Relaxed structures: Zr6CN3

One point defect at a time was put into Zr6CN3: N vacancy (site 1 of 3); N vacancy (site 2 of 3); C-on-N antisite (site 3 of 3). The perfect cell has 30 atoms. Its lattice was held, and the atoms relaxed.

A neutral N vacancy (site 1 of 3) in Zr6CN3 (R3), 30-atom cell, relaxed in PBE:
29
Lattice="-5.6801 0 0 -2.84 -4.9191 0 0 0 15.8324" pbc="T T T"
C -2.84 -1.64 0.099
Zr -6.616 -4.859 1.328
Zr -3.844 -3.3 1.328
Zr -6.58 -1.679 1.328
N 0 0 2.567
N -5.68 -3.279 2.727
Zr -1.914 -3.316 3.969
Zr -4.755 -1.603 3.969
Zr -1.851 0 3.969
N -2.84 -1.64 5.18
C 0 0 5.381
Zr -3.777 -3.217 6.587
Zr -1.006 -1.662 6.587
Zr -3.738 -0.04 6.587
N -5.68 -3.279 7.831
N -2.84 -1.64 7.992
Zr -4.749 -4.882 9.227
Zr -7.533 -3.285 9.227
Zr -4.758 -1.672 9.227
N 0 0 10.52
C -5.68 -3.279 10.634
Zr -3.762 -3.278 11.822
Zr -0.96 -1.619 11.822
Zr -3.798 -0.022 11.822
N -2.84 -1.64 13.111
Zr -1.888 -3.192 14.538
Zr -4.66 -1.688 14.538
Zr -1.972 -0.039 14.538
N -5.68 -3.279 15.76

A neutral N vacancy (site 2 of 3) in Zr6CN3 (R3), 30-atom cell, relaxed in PBE:
29
Lattice="-5.6801 0 0 -2.84 -4.9191 0 0 0 15.8324" pbc="T T T"
C -2.84 -1.64 0.095
Zr -6.61 -4.862 1.322
Zr -3.845 -3.294 1.322
Zr -6.585 -1.683 1.322
N 0 0 2.551
N -5.68 -3.279 2.727
Zr -1.919 -3.314 3.951
Zr -4.751 -1.6 3.951
Zr -1.851 -0.004 3.951
N -2.84 -1.64 5.177
C 0 0 5.367
Zr -3.771 -3.223 6.582
Zr -1.003 -1.655 6.582
Zr -3.745 -0.042 6.582
N -5.68 -3.279 7.83
N -2.84 -1.64 7.982
Zr -4.806 -4.883 9.212
Zr -7.505 -3.234 9.212
Zr -4.728 -1.721 9.212
C -5.68 -3.279 10.654
Zr -3.778 -3.286 11.927
Zr -0.946 -1.629 11.927
Zr -3.797 -0.005 11.927
N -2.84 -1.64 13.123
N 0 0 13.217
Zr -1.913 -3.242 14.525
Zr -4.691 -1.641 14.525
Zr -1.916 -0.036 14.525
N -5.68 -3.279 15.745

A neutral C-on-N antisite (site 3 of 3) in Zr6CN3 (R3), 30-atom cell, relaxed in PBE:
30
Lattice="-5.6801 0 0 -2.84 -4.9191 0 0 0 15.8324" pbc="T T T"
C -2.84 -1.64 0.075
Zr -6.598 -4.86 1.312
Zr -3.852 -3.284 1.312
Zr -6.59 -1.695 1.312
C 0 0 2.56
N -5.68 -3.279 2.724
Zr -4.702 -4.916 3.974
Zr -7.587 -3.308 3.974
Zr -4.751 -1.614 3.974
N -2.84 -1.64 5.207
C 0 0 5.387
Zr -3.772 -3.221 6.603
Zr -1.005 -1.656 6.603
Zr -3.743 -0.042 6.603
N -5.68 -3.279 7.84
N -2.84 -1.64 8.011
Zr -4.753 -4.882 9.241
Zr -7.532 -3.281 9.241
Zr -4.755 -1.675 9.241
N 0 0 10.458
C -5.68 -3.279 10.653
Zr -3.741 -3.32 11.866
Zr -0.934 -1.579 11.866
Zr -3.845 -0.019 11.866
N -2.84 -1.64 13.096
N 0 0 13.268
Zr -1.911 -3.242 14.5
Zr -4.692 -1.643 14.5
Zr -1.917 -0.034 14.5
N -5.68 -3.279 15.719
